Relaxed structures: TlYbF3

In TlYbF3, every Yb atom was replaced by Ca, Sr, Cd or Hg. Each began in the structure of TlYbF3, and the atoms and the lattice relaxed within its symmetry.

TlYbF3 (Pm-3m), unstable to distortion according to a learned potential, relaxed in HSE06 (VASP) (doubtful: two programs disagree under PBEsol):
{"group": "Pm-3m", "cell": {"a": 4.405}, "sites": [["F", "3c", 0, 0.5, 0.5], ["Tl", "1a", 0, 0, 0], ["Yb", "1b", 0.5, 0.5, 0.5]]}

TlYbF3 (Pm-3m), unstable to distortion according to a learned potential, relaxed in MS1 (VASP):
{"group": "Pm-3m", "cell": {"a": 4.385}, "sites": [["F", "3c", 0, 0.5, 0.5], ["Tl", "1a", 0, 0, 0], ["Yb", "1b", 0.5, 0.5, 0.5]]}

TlCaF3 (Pm-3m), unstable to distortion according to a learned potential, relaxed in HSE06 (VASP) (doubtful: two programs disagree under PBEsol):
{"group": "Pm-3m", "cell": {"a": 4.491}, "sites": [["Ca", "1b", 0.5, 0.5, 0.5], ["F", "3c", 0, 0.5, 0.5], ["Tl", "1a", 0, 0, 0]]}

TlCaF3 (Pm-3m), unstable to distortion according to a learned potential, relaxed in MS1 (VASP):
{"group": "Pm-3m", "cell": {"a": 4.5}, "sites": [["Ca", "1b", 0.5, 0.5, 0.5], ["F", "3c", 0, 0.5, 0.5], ["Tl", "1a", 0, 0, 0]]}

TlSrF3 (Pm-3m), unstable to distortion according to a learned potential, relaxed in HSE06 (VASP) (doubtful: two programs disagree under PBEsol):
{"group": "Pm-3m", "cell": {"a": 4.75}, "sites": [["F", "3c", 0, 0.5, 0.5], ["Sr", "1b", 0.5, 0.5, 0.5], ["Tl", "1a", 0, 0, 0]]}

TlSrF3 (Pm-3m), unstable to distortion according to a learned potential, relaxed in PBEsol (VASP) (doubtful: two programs disagree under PBEsol):
{"group": "Pm-3m", "cell": {"a": 4.692}, "sites": [["F", "3c", 0, 0.5, 0.5], ["Sr", "1b", 0.5, 0.5, 0.5], ["Tl", "1a", 0, 0, 0]]}

TlSrF3 (Pm-3m), unstable to distortion according to a learned potential, relaxed in r2SCAN (VASP) (doubtful: two programs disagree under PBEsol):
{"group": "Pm-3m", "cell": {"a": 4.714}, "sites": [["F", "3c", 0, 0.5, 0.5], ["Sr", "1b", 0.5, 0.5, 0.5], ["Tl", "1a", 0, 0, 0]]}

TlSrF3 (Pm-3m), unstable to distortion according to a learned potential, relaxed in MS1 (VASP):
{"group": "Pm-3m", "cell": {"a": 4.757}, "sites": [["F", "3c", 0, 0.5, 0.5], ["Sr", "1b", 0.5, 0.5, 0.5], ["Tl", "1a", 0, 0, 0]]}

TlCdF3 (Pm-3m), unstable to distortion according to a learned potential, relaxed in HSE06 (VASP) (doubtful: two programs disagree under PBEsol):
{"group": "Pm-3m", "cell": {"a": 4.459}, "sites": [["Cd", "1b", 0.5, 0.5, 0.5], ["F", "3c", 0, 0.5, 0.5], ["Tl", "1a", 0, 0, 0]]}

TlCdF3 (Pm-3m), unstable to distortion according to a learned potential, relaxed in PBEsol (VASP) (doubtful: two programs disagree under PBEsol):
{"group": "Pm-3m", "cell": {"a": 4.408}, "sites": [["Cd", "1b", 0.5, 0.5, 0.5], ["F", "3c", 0, 0.5, 0.5], ["Tl", "1a", 0, 0, 0]]}

TlCdF3 (Pm-3m), unstable to distortion according to a learned potential, relaxed in r2SCAN (VASP) (doubtful: two programs disagree under PBEsol):
{"group": "Pm-3m", "cell": {"a": 4.42}, "sites": [["Cd", "1b", 0.5, 0.5, 0.5], ["F", "3c", 0, 0.5, 0.5], ["Tl", "1a", 0, 0, 0]]}

TlCdF3 (Pm-3m), unstable to distortion according to a learned potential, relaxed in MS1 (VASP):
{"group": "Pm-3m", "cell": {"a": 4.462}, "sites": [["Cd", "1b", 0.5, 0.5, 0.5], ["F", "3c", 0, 0.5, 0.5], ["Tl", "1a", 0, 0, 0]]}

TlHgF3 (Pm-3m), unstable to distortion according to a learned potential, relaxed in PBEsol (VASP) (doubtful: two programs disagree under PBEsol):
{"group": "Pm-3m", "cell": {"a": 4.523}, "sites": [["F", "3c", 0, 0.5, 0.5], ["Hg", "1b", 0.5, 0.5, 0.5], ["Tl", "1a", 0, 0, 0]]}

TlHgF3 (Pm-3m), unstable to distortion according to a learned potential, relaxed in r2SCAN (VASP) (doubtful: two programs disagree under PBEsol):
{"group": "Pm-3m", "cell": {"a": 4.537}, "sites": [["F", "3c", 0, 0.5, 0.5], ["Hg", "1b", 0.5, 0.5, 0.5], ["Tl", "1a", 0, 0, 0]]}

TlHgF3 (Pm-3m), unstable to distortion according to a learned potential, relaxed in MS1 (VASP):
{"group": "Pm-3m", "cell": {"a": 4.575}, "sites": [["F", "3c", 0, 0.5, 0.5], ["Hg", "1b", 0.5, 0.5, 0.5], ["Tl", "1a", 0, 0, 0]]}

TlSrF3 (Pm-3m), held on the lattice of TlYbF3, relaxed in HSE06 (VASP) (doubtful: two programs disagree under PBEsol):
{"group": "Pm-3m", "cell": {"a": 4.404}, "sites": [["F", "3c", 0, 0.5, 0.5], ["Sr", "1b", 0.5, 0.5, 0.5], ["Tl", "1a", 0, 0, 0]]}

TlSrF3 (Pm-3m), held on the lattice of TlYbF3, relaxed in PBEsol (VASP) (doubtful: two programs disagree under PBEsol):
{"group": "Pm-3m", "cell": {"a": 4.34}, "sites": [["F", "3c", 0, 0.5, 0.5], ["Sr", "1b", 0.5, 0.5, 0.5], ["Tl", "1a", 0, 0, 0]]}

TlSrF3 (Pm-3m), held on the lattice of TlYbF3, relaxed in r2SCAN (VASP) (doubtful: two programs disagree under PBEsol):
{"group": "Pm-3m", "cell": {"a": 4.353}, "sites": [["F", "3c", 0, 0.5, 0.5], ["Sr", "1b", 0.5, 0.5, 0.5], ["Tl", "1a", 0, 0, 0]]}

TlSrF3 (Pm-3m), held on the lattice of TlYbF3, relaxed in MS1 (VASP):
{"group": "Pm-3m", "cell": {"a": 4.385}, "sites": [["F", "3c", 0, 0.5, 0.5], ["Sr", "1b", 0.5, 0.5, 0.5], ["Tl", "1a", 0, 0, 0]]}
